Relaxed structures: Zn2GeSiN4

One point defect at a time was put into Zn2GeSiN4: Si vacancy; Si-on-Ge antisite. The perfect cell has 40 atoms. Its lattice was held, and the atoms relaxed.

Zn2GeSiN4 (I-42m), relaxed in HSE06:
{"group": "I-42m", "cell": {"a": 4.307, "c": 9.251}, "sites": [["Ge", "2a", 0, 0, 0], ["N", "8i", 0.2385, 0.2385, 0.3924], ["Si", "2b", 0, 0, 0.5], ["Zn", "4d", 0, 0.5, 0.25]]}

A neutral Si vacancy in Zn2GeSiN4 (I-42m), 40-atom cell, spin-polarized, relaxed in HSE06:
{"group": "I-4", "cell": {"a": 9.631, "c": 9.251}, "sites": [["Ge", "2d", 0, 0.5, 0.75], ["Ge", "8g", 0.1, 0.1881, 0.2491], ["N", "8g", 0.0335, 0.8466, 0.8576], ["N", "8g", 0.0545, 0.3437, 0.6431], ["N", "8g", 0.0575, 0.8522, 0.3579], ["N", "8g", 0.0593, 0.3194, 0.1127], ["N", "8g", 0.2491, 0.7491, 0.6447], ["Si", "8g", 0.106, 0.2021, 0.7502], ["Zn", "2a", 0, 0, 0], ["Zn", "2b", 0, 0, 0.5], ["Zn", "8g", 0.0957, 0.7037, 0.5026], ["Zn", "8g", 0.1064, 0.7022, 0.998]]}

A neutral Si vacancy in Zn2GeSiN4 (I-42m), 40-atom cell, spin-polarized, relaxed in PBEsol:
{"group": "I-4", "cell": {"a": 9.646, "c": 9.19}, "sites": [["Ge", "2a", 0, 0, 0], ["Ge", "8g", 0.099, 0.6963, 0.4981], ["N", "8g", 0.0372, 0.3473, 0.108], ["N", "8g", 0.0539, 0.8431, 0.8911], ["N", "8g", 0.0552, 0.8328, 0.3708], ["N", "8g", 0.0574, 0.3524, 0.6101], ["N", "8g", 0.2464, 0.7494, 0.1084], ["Si", "8g", 0.1036, 0.701, 0.9999], ["Zn", "2c", 0, 0.5, 0.25], ["Zn", "2d", 0, 0.5, 0.75], ["Zn", "8g", 0.0978, 0.1999, 0.7502], ["Zn", "8g", 0.1015, 0.2014, 0.2496]]}

A neutral Si vacancy in Zn2GeSiN4 (I-42m), 40-atom cell, spin-polarized, relaxed in r2SCAN:
{"group": "I-4", "cell": {"a": 9.636, "c": 9.229}, "sites": [["Ge", "2a", 0, 0, 0], ["Ge", "8g", 0.1, 0.6901, 0.4986], ["N", "8g", 0.0344, 0.3464, 0.1085], ["N", "8g", 0.0543, 0.8433, 0.8926], ["N", "8g", 0.0574, 0.3526, 0.6081], ["N", "8g", 0.0587, 0.8224, 0.3635], ["N", "8g", 0.2485, 0.7506, 0.1062], ["Si", "8g", 0.1054, 0.7019, 0.0004], ["Zn", "2c", 0, 0.5, 0.25], ["Zn", "2d", 0, 0.5, 0.75], ["Zn", "8g", 0.0962, 0.2031, 0.7518], ["Zn", "8g", 0.1052, 0.201, 0.2488]]}

A neutral Si-on-Ge antisite in Zn2GeSiN4 (I-42m), 40-atom cell, relaxed in HSE06:
{"group": "I-4", "cell": {"a": 9.631, "c": 9.251}, "sites": [["Ge", "8g", 0.0982, 0.6995, 0.5003], ["N", "8g", 0.043, 0.3478, 0.1073], ["N", "8g", 0.0472, 0.8567, 0.3924], ["N", "8g", 0.0499, 0.8511, 0.8988], ["N", "8g", 0.0598, 0.3523, 0.6083], ["N", "8g", 0.2446, 0.7479, 0.1083], ["Si", "2a", 0, 0, 0], ["Si", "2b", 0, 0, 0.5], ["Si", "8g", 0.0999, 0.7032, 0.0005], ["Zn", "2c", 0, 0.5, 0.25], ["Zn", "2d", 0, 0.5, 0.75], ["Zn", "8g", 0.0992, 0.1984, 0.7515], ["Zn", "8g", 0.0999, 0.1986, 0.2483]]}

A neutral Si-on-Ge antisite in Zn2GeSiN4 (I-42m), 40-atom cell, relaxed in PBEsol:
{"group": "I-4", "cell": {"a": 9.646, "c": 9.19}, "sites": [["Ge", "8g", 0.0983, 0.6995, 0.5003], ["N", "8g", 0.0428, 0.3478, 0.1088], ["N", "8g", 0.0472, 0.8568, 0.3908], ["N", "8g", 0.0499, 0.8511, 0.8976], ["N", "8g", 0.0598, 0.3523, 0.6098], ["N", "8g", 0.2445, 0.7478, 0.1098], ["Si", "2a", 0, 0, 0], ["Si", "2b", 0, 0, 0.5], ["Si", "8g", 0.0999, 0.7032, 0.0004], ["Zn", "2c", 0, 0.5, 0.25], ["Zn", "2d", 0, 0.5, 0.75], ["Zn", "8g", 0.099, 0.1984, 0.7516], ["Zn", "8g", 0.0999, 0.1985, 0.2483]]}

A neutral Si-on-Ge antisite in Zn2GeSiN4 (I-42m), 40-atom cell, relaxed in r2SCAN:
{"group": "I-4", "cell": {"a": 9.636, "c": 9.229}, "sites": [["Ge", "8g", 0.0983, 0.1995, 0.2503], ["N", "8g", 0.0428, 0.8478, 0.8578], ["N", "8g", 0.0471, 0.3569, 0.1418], ["N", "8g", 0.0499, 0.3512, 0.6484], ["N", "8g", 0.0599, 0.8524, 0.3588], ["N", "8g", 0.2445, 0.2479, 0.8588], ["Si", "2c", 0, 0.5, 0.25], ["Si", "2d", 0, 0.5, 0.75], ["Si", "8g", 0.0999, 0.2032, 0.7505], ["Zn", "2a", 0, 0, 0], ["Zn", "2b", 0, 0, 0.5], ["Zn", "8g", 0.099, 0.6984, 0.5015], ["Zn", "8g", 0.1, 0.6986, 0.9983]]}
